Relaxed structures: In3Ga2PAs4

Films of In3Ga2PAs4 with (11-20) faces were cut to different thicknesses. Each has the bulk's composition, and bare surfaces. Indices refer to the conventional cell of the ordered crystal (R3m). The in-plane lattice was held at the bulk's, and all atoms relaxed.

The (11-20) surface of In3Ga2PAs4 (R3m), 4.2 Å film, relaxed in PBE (VASP):
20
Lattice="17.4231 0 0 -1.024 7.244 0 0 0 15.112" pbc="T T F"
As 6.904 2.075 6.135
As -0.255 3.514 6.139
P 14.026 0.532 6.286
As 2.609 6.308 6.345
As 9.766 4.883 6.352
In 16.294 1.253 7.212
Ga 9.034 2.675 7.222
Ga 1.879 4.101 7.227
In 12.144 5.599 7.295
In 4.983 7.092 7.262
In 12.656 1.977 7.817
Ga 2.391 0.479 7.885
In 5.495 3.47 7.85
In 15.782 4.875 7.9
Ga 8.522 6.297 7.89
As 10.278 1.261 8.76
As 3.121 2.686 8.766
P 13.514 4.154 8.826
As 6.392 5.697 8.977
As -0.767 7.136 8.973

The (11-20) surface of In3Ga2PAs4 (R3m), 6.3 Å film, relaxed in PBE (VASP):
30
Lattice="17.4231 0 0 -1.024 7.244 0 0 0 17.2239" pbc="T T F"
As 6.757 2.26 6.167
As -0.4 3.698 6.169
P 13.811 0.737 6.284
As 9.622 5.024 6.358
As 2.423 6.483 6.353
In 16.253 1.247 6.791
In 4.982 7.051 6.807
In 12.168 5.584 6.874
Ga 9.047 2.684 6.957
Ga 1.887 4.135 6.955
Ga 2.73 0.151 8.612
As 10.286 1.258 8.612
In 12.979 1.641 8.612
As 3.132 2.704 8.612
In 5.833 3.068 8.612
P 13.509 4.198 8.612
In 16.104 4.509 8.612
As 6.387 5.681 8.612
Ga 8.89 5.945 8.612
As -0.8 7.13 8.612
Ga 9.047 2.684 10.267
Ga 1.887 4.135 10.269
In 12.168 5.584 10.35
In 16.253 1.247 10.433
In 4.982 7.051 10.416
P 13.811 0.737 10.94
As 9.622 5.024 10.866
As 2.423 6.483 10.871
As 6.757 2.26 11.056
As -0.4 3.698 11.055

The (11-20) surface of In3Ga2PAs4 (R3m), 8.4 Å film, relaxed in PBE (VASP):
40
Lattice="17.4231 0 0 -1.024 7.244 0 0 0 19.3359" pbc="T T F"
As 6.796 2.233 6.088
As -0.392 3.688 6.088
P 13.833 0.722 6.263
As 9.593 5.034 6.398
As 2.422 6.488 6.388
In 16.242 1.294 6.892
In 4.951 7.109 6.94
Ga 1.828 4.165 7.049
In 12.1 5.638 7.024
Ga 9.013 2.711 7.064
In 5.735 3.161 8.38
In 15.999 4.599 8.401
Ga 2.658 0.243 8.546
In 12.928 1.713 8.469
Ga 8.794 6.039 8.551
As 10.262 1.312 8.682
As 3.081 2.763 8.662
P 13.445 4.245 8.676
As 6.321 5.729 8.709
As -0.843 7.174 8.689
As 6.833 2.107 10.627
As -0.33 3.552 10.647
P 13.957 0.623 10.659
As 9.749 4.934 10.654
As 2.569 6.385 10.674
Ga 9.306 2.417 10.785
Ga 2.146 3.865 10.79
In 16.511 0.977 10.935
In 12.416 5.335 10.867
In 5.223 6.783 10.956
Ga 2.34 0.543 12.287
In 12.612 2.016 12.312
Ga 8.501 6.333 12.272
In 5.463 3.487 12.396
In 15.73 4.916 12.444
As 10.105 1.412 12.938
As 2.934 2.866 12.948
P 13.321 4.344 13.073
As 0.12 0.066 13.248
As 6.284 5.855 13.248
